Trigonal TlCaRhI6 from first principles

TlCaRhI6 was modelled from TlCdRhCl6 (P312) by replacing Cl by I, then replacing Cd by Ca.

Structure relaxed by HSE06 in our DFT code. Relaxed separately: r2SCAN (our DFT code) and r2SCAN+D3(BJ)-ATM+SOC (our DFT code).

Computing times, on virtual CPUs of a shared AMD EPYC server
Method | k-points | One run
HSE06 (our DFT code) | 5×5×4 | 79 s on 8 CPUs
r2SCAN (our DFT code) | 5×5×4 | 2.1 min on 1 CPU
r2SCAN-L (VASP) | 5×5×4 | not given
r2SCAN+D3(BJ)-ATM+SOC (our DFT code) | 5×5×4 | 1.8 min on 2 CPUs
revPBE0 (our DFT code) | 2×2×2 | 72 s on 1 CPU
One run is the wall time to compute the 9-atom cell from scratch, at fixed geometry with those k-points, plus any analysis of its bands, orbitals and charges, which differs between methods. Semilocal runs correct the energies, forces and stresses of revPBE0 (our DFT code) for a coarse k-mesh, and a single run's time leaves them out.

The formation energy's elemental references include the I2 molecule.

The crystal is trigonal (P312). Its primitive cell in POSCAR format:
TlCaRhI6
1.0
3.8115 0 6.6016
-7.6229 0 0
0 -7.513 0
I Rh Ca Tl
6 1 1 1
Direct
0.3872 0.043 0.711
0.957 0.3442 0.711
0.6558 0.6128 0.711
0.957 0.6128 0.289
0.6558 0.043 0.289
0.3872 0.3442 0.289
0.6667 0.3333 0.5
0.3333 0.6667 0.5
0 0 0

Ca has 6 I at 3.12 Å; Tl has 6 I at 3.54 Å; Rh has 6 I at 2.69 Å.

Band gap (eV): HSE06 gives 2.03, r2SCAN gives 1.35, r2SCAN+D3(BJ)-ATM+SOC gives 1.03
Formation energy (eV/atom): HSE06 gives −1.004, r2SCAN gives −1.036, r2SCAN+D3(BJ)-ATM+SOC gives −1.076
Volume per atom (Å³): HSE06 gives 42.01, r2SCAN gives 41.12, r2SCAN+D3(BJ)-ATM+SOC gives 39.73
Harmonic-mean electron mass (m_e): r2SCAN gives 0.824

In HSE06 the gap is indirect. revPBE0 typically makes a semiconductor's gap 0.6 eV too wide. The hybrid revPBE0 in our DFT code disagrees on the band gap, giving 2.93 eV.

At 0 K, HSE06 finds no imaginary vibration at the zone centre, though PBEsol in our DFT code finds a vibration that is very soft or unstable.